Relaxed structures: CsRbMg2Bi2

One point defect at a time was put into CsRbMg2Bi2: Rb vacancy; Bi vacancy (site 1 of 2). The perfect cell has 24 atoms. Its lattice was held, and the atoms relaxed.

CsRbMg2Bi2 (P4mm), relaxed in r2SCAN+D3(BJ)-ATM:
{"group": "P4mm", "cell": {"a": 4.976, "c": 8.879}, "sites": [["Bi", "1a", 0, 0, 0.546], ["Bi", "1b", 0.5, 0.5, 0.1698], ["Cs", "1a", 0, 0, 0.9967], ["Mg", "2c", 0, 0.5, 0.3569], ["Rb", "1b", 0.5, 0.5, 0.7002]]}

A neutral Rb vacancy in CsRbMg2Bi2 (P4mm), 24-atom cell, relaxed in r2SCAN:
{"group": "I4mm", "cell": {"a": 10.019, "c": 17.961}, "sites": [["Bi", "2a", 0, 0, 0.1603], ["Bi", "2a", 0, 0, 0.6683], ["Bi", "4b", 0, 0.5, 0.1627], ["Bi", "8c", 0.2492, 0.2492, 0.4777], ["Cs", "8c", 0.242, 0.242, 0.254], ["Mg", "8d", 0, 0.2448, 0.5702], ["Mg", "8d", 0, 0.2495, 0.0697], ["Rb", "2a", 0, 0, 0.9013], ["Rb", "4b", 0, 0.5, 0.4016]]}

A neutral Rb vacancy in CsRbMg2Bi2 (P4mm), 24-atom cell, relaxed in PBEsol:
{"group": "I4mm", "cell": {"a": 9.945, "c": 17.663}, "sites": [["Bi", "2a", 0, 0, 0.1635], ["Bi", "2a", 0, 0, 0.6711], ["Bi", "4b", 0, 0.5, 0.1654], ["Bi", "8c", 0.249, 0.249, 0.4758], ["Cs", "8c", 0.2427, 0.2427, 0.2522], ["Mg", "8d", 0, 0.2449, 0.5707], ["Mg", "8d", 0, 0.2491, 0.0699], ["Rb", "2a", 0, 0, 0.9018], ["Rb", "4b", 0, 0.5, 0.4019]]}

A neutral Rb vacancy in CsRbMg2Bi2 (P4mm), 24-atom cell, relaxed in r2SCAN+D3(BJ)-ATM:
{"group": "I4mm", "cell": {"a": 9.952, "c": 17.757}, "sites": [["Bi", "2a", 0, 0, 0.1612], ["Bi", "2a", 0, 0, 0.6697], ["Bi", "4b", 0, 0.5, 0.164], ["Bi", "8c", 0.2488, 0.2488, 0.4768], ["Cs", "8c", 0.2417, 0.2417, 0.2549], ["Mg", "8d", 0, 0.2448, 0.5705], ["Mg", "8d", 0, 0.2497, 0.0696], ["Rb", "2a", 0, 0, 0.8997], ["Rb", "4b", 0, 0.5, 0.3995]]}

A neutral Bi vacancy (site 1 of 2) in CsRbMg2Bi2 (P4mm), 24-atom cell, spin-polarized, relaxed in r2SCAN:
{"group": "I4mm", "cell": {"a": 10.019, "c": 17.961}, "sites": [["Bi", "2a", 0, 0, 0.7303], ["Bi", "4b", 0, 0.5, 0.2275], ["Bi", "8c", 0.2493, 0.2493, 0.4141], ["Cs", "2a", 0, 0, 0.0017], ["Cs", "2a", 0, 0, 0.5011], ["Cs", "4b", 0, 0.5, 0.0002], ["Mg", "8d", 0, 0.2412, 0.319], ["Mg", "8d", 0, 0.2522, 0.8225], ["Rb", "8c", 0.2458, 0.2458, 0.6525]]}

A neutral Bi vacancy (site 1 of 2) in CsRbMg2Bi2 (P4mm), 24-atom cell, spin-polarized, relaxed in PBEsol (doubtful):
{"group": "I4mm", "cell": {"a": 9.945, "c": 17.663}, "sites": [["Bi", "2a", 0, 0, 0.7278], ["Bi", "4b", 0, 0.5, 0.2261], ["Bi", "8c", 0.2499, 0.2499, 0.4165], ["Cs", "2a", 0, 0, 0.4994], ["Cs", "2a", 0, 0, 0.9987], ["Cs", "4b", 0, 0.5, 0.4985], ["Mg", "8d", 0, 0.2416, 0.3204], ["Mg", "8d", 0, 0.2517, 0.8222], ["Rb", "8c", 0.2461, 0.2461, 0.6523]]}

A neutral Bi vacancy (site 1 of 2) in CsRbMg2Bi2 (P4mm), 24-atom cell, spin-polarized, relaxed in r2SCAN+D3(BJ)-ATM:
{"group": "I4mm", "cell": {"a": 9.952, "c": 17.757}, "sites": [["Bi", "2a", 0, 0, 0.7293], ["Bi", "4b", 0, 0.5, 0.2267], ["Bi", "8c", 0.2493, 0.2493, 0.4153], ["Cs", "2a", 0, 0, 0.0051], ["Cs", "2a", 0, 0, 0.5022], ["Cs", "4b", 0, 0.5, 0.0011], ["Mg", "8d", 0, 0.2405, 0.3186], ["Mg", "8d", 0, 0.252, 0.8226], ["Rb", "8c", 0.2458, 0.2458, 0.6506]]}
